Relaxed structures: HgZnBiBr

Films of HgZnBiBr with (11-20) faces were cut to different thicknesses. Each has the bulk's composition, and bare surfaces. Indices refer to the conventional cell of the ordered crystal (P3m1). The in-plane lattice was held at the bulk's, and all atoms relaxed.

The (11-20) surface of HgZnBiBr (P3m1), 4.7 Å film, relaxed in PBE (Quantum ESPRESSO):
8
Lattice="7.4446 0 0 0 8.1216 0 0 0 15.3458" pbc="T T F"
Bi 0.791 7.134 5.977
Br 5.115 1.338 6.73
Hg 3.234 6.662 7.193
Zn 0.166 1.109 7.608
Zn 0.166 5.17 7.738
Hg 3.234 2.601 8.152
Br 5.115 5.398 8.615
Bi 0.791 3.074 9.369

The (11-20) surface of HgZnBiBr (P3m1), 7.0 Å film, relaxed in PBE (Quantum ESPRESSO):
12
Lattice="7.4446 0 0 0 8.1216 0 0 0 17.6916" pbc="T T F"
Bi 0.77 6.314 6.187
Hg 3.237 7.504 6.6
Br 5.092 1.296 6.683
Zn 0.166 0.645 7.143
Bi 0.541 2.751 8.846
Hg 3.297 3.288 8.846
Br 5.093 5.385 8.846
Zn 0.456 5.787 8.846
Zn 0.166 0.645 10.549
Br 5.092 1.296 11.008
Hg 3.237 7.504 11.092
Bi 0.77 6.314 11.505

The (11-20) surface of HgZnBiBr (P3m1), 9.4 Å film, relaxed in PBE (Quantum ESPRESSO):
16
Lattice="7.4446 0 0 0 8.1216 0 0 0 20.0374" pbc="T T F"
Bi 0.796 6.926 5.944
Br 5.068 1.267 6.795
Hg 3.277 6.682 7.169
Zn 0.19 1.017 7.386
Zn 0.303 5.651 8.308
Hg 3.26 2.459 8.419
Br 5.08 5.5 8.8
Bi 0.639 2.986 9.199
Bi 0.639 7.046 10.839
Br 5.08 1.439 11.237
Hg 3.26 6.52 11.619
Zn 0.303 1.59 11.729
Zn 0.19 5.078 12.652
Hg 3.277 2.621 12.868
Br 5.068 5.328 13.242
Bi 0.796 2.865 14.094
